Relaxed structures: Mg8Sc8Sn8PN23

A second P atom was put on N sites at different distances from the first, in P-doped MgScSnN3. All runs used one cell of 48 atoms, in which the atoms and the lattice relaxed.

MgScSnN3 (P1), relaxed in PBEsol:
48
Lattice="0.0082 6.0133 5.3536 0.0082 -6.0127 5.3529 10.4388 0 0.016" pbc="T T T"
Mg 3.493 -2.028 2.753
Sn 6.985 -1.963 2.766
Sc 10.411 -1.992 2.778
Sn 1.766 1.044 2.759
Sc 5.192 1.014 2.77
Mg 8.712 0.978 2.761
N 1.732 -0.961 3.34
N 5.249 -0.996 3.346
N 8.693 -1.024 3.338
N 0.03 2.01 3.337
N 3.474 1.982 3.33
N 6.951 2.046 3.347
Sn 6.989 -4.05 5.443
Mg 3.497 -3.984 5.43
Sn 1.77 -1.043 5.435
Sc 5.196 -1.014 5.447
Mg 8.716 -0.978 5.438
Mg 3.497 2.029 5.43
Sn 6.99 1.964 5.443
Sn 1.77 4.969 5.435
Sc 5.196 4.999 5.447
Mg 8.716 5.035 5.438
Sc 10.416 -4.021 5.454
Sc 10.415 1.993 5.454
N 1.736 -5.052 6.016
N 5.253 -5.016 6.022
N 8.698 -4.988 6.015
N 0.033 -2.01 6.014
N 3.478 -1.982 6.007
N 6.956 -2.046 6.025
N 1.736 0.961 6.016
N 5.253 0.997 6.023
N 8.697 1.025 6.015
N 0.034 4.003 6.014
N 3.478 4.032 6.007
N 6.955 3.968 6.025
Mg 3.501 -2.028 8.106
Sn 6.994 -1.962 8.12
Sc 10.42 -1.992 8.131
Sn 1.774 1.044 8.112
Sc 5.2 1.015 8.123
Mg 8.72 0.979 8.114
N 1.74 -0.96 8.693
N 5.257 -0.996 8.699
N 8.702 -1.024 8.692
N 0.038 2.01 8.691
N 3.482 1.982 8.684
N 6.959 2.046 8.701

MgScSnN3 (P1), relaxed in r2SCAN+D3(BJ):
48
Lattice="0.0094 5.9987 5.3489 0.0094 -5.9984 5.3485 10.4152 0.0001 0.0182" pbc="T T T"
Mg 3.484 -2.025 2.749
Sn 6.972 -1.958 2.764
Sc 10.387 -1.983 2.779
Sn 1.766 1.041 2.755
Sc 5.179 1.016 2.77
Mg 8.691 0.974 2.758
N 1.738 -0.955 3.34
N 5.235 -1.003 3.336
N 8.668 -1.014 3.344
N 0.028 1.996 3.327
N 3.461 1.985 3.335
N 6.946 2.045 3.351
Mg 3.488 -3.973 5.424
Sn 6.977 -4.04 5.438
Sn 1.77 -1.041 5.428
Sc 5.184 -1.016 5.445
Mg 8.696 -0.974 5.433
Mg 3.488 2.026 5.424
Sn 6.978 1.958 5.439
Sn 1.77 4.958 5.428
Sc 5.184 4.983 5.445
Mg 8.696 5.025 5.433
Sc 10.391 -4.015 5.454
Sc 10.392 1.983 5.454
N 1.743 -5.043 6.016
N 5.24 -4.994 6.01
N 8.673 -4.984 6.019
N 0.033 -1.995 6.001
N 3.465 -1.985 6.009
N 6.951 -2.044 6.024
N 1.743 0.955 6.016
N 5.24 1.004 6.01
N 8.673 1.015 6.019
N 0.032 4.002 6.001
N 3.464 4.014 6.01
N 6.952 3.954 6.024
Mg 3.493 -2.025 8.098
Sn 6.982 -1.958 8.112
Sc 10.396 -1.983 8.128
Sn 1.775 1.042 8.104
Sc 5.189 1.016 8.119
Mg 8.701 0.974 8.107
N 1.748 -0.955 8.688
N 5.245 -1.003 8.685
N 8.677 -1.014 8.693
N 0.036 1.996 8.676
N 3.47 1.985 8.685
N 6.956 2.044 8.699
